Relaxed structures: AlCu

Films of AlCu with (100) faces were cut to different thicknesses. Each has the bulk's composition, and bare surfaces. The in-plane lattice was held at the bulk's, and all atoms relaxed.

The (100) surface of AlCu (C2/m), 6.0 Å film, relaxed in PBE:
12
Lattice="6.9226 0 0 0 4.0979 0 0 0 17.9716" pbc="T T F"
Al 5.093 0 6.633
Cu 3.689 2.049 6.807
Al 2.512 0 7.604
Cu 1.287 2.049 7.804
Al 5.724 2.049 8.228
Cu 0.062 0 8.506
Cu 3.359 2.049 9.466
Al 4.619 0 9.743
Cu 2.134 0 10.168
Al 0.908 2.049 10.368
Cu 6.654 0 11.164
Al 5.25 2.049 11.338

The (100) surface of AlCu (C2/m), 10.9 Å film, relaxed in PBE:
22
Lattice="6.9226 0 0 0 4.0979 0 0 0 22.9431" pbc="T T F"
Al 5.104 0 6.622
Cu 3.685 2.049 6.699
Al 2.498 0 7.649
Cu 1.202 2.049 7.696
Al 5.682 2.049 8.226
Cu 0.074 0 8.691
Cu 3.337 2.049 9.129
Al 4.782 0 9.95
Cu 2.249 0 10.332
Al 0.759 2.049 10.257
Cu 6.895 0 11.472
Al 3.434 2.049 11.472
Cu 4.619 0 12.611
Al 6.109 2.049 12.686
Al 2.086 0 12.994
Cu 3.531 2.049 13.814
Cu 6.794 0 14.252
Al 1.187 2.049 14.717
Cu 5.666 2.049 15.247
Al 4.37 0 15.295
Cu 3.183 2.049 16.244
Al 1.765 0 16.321
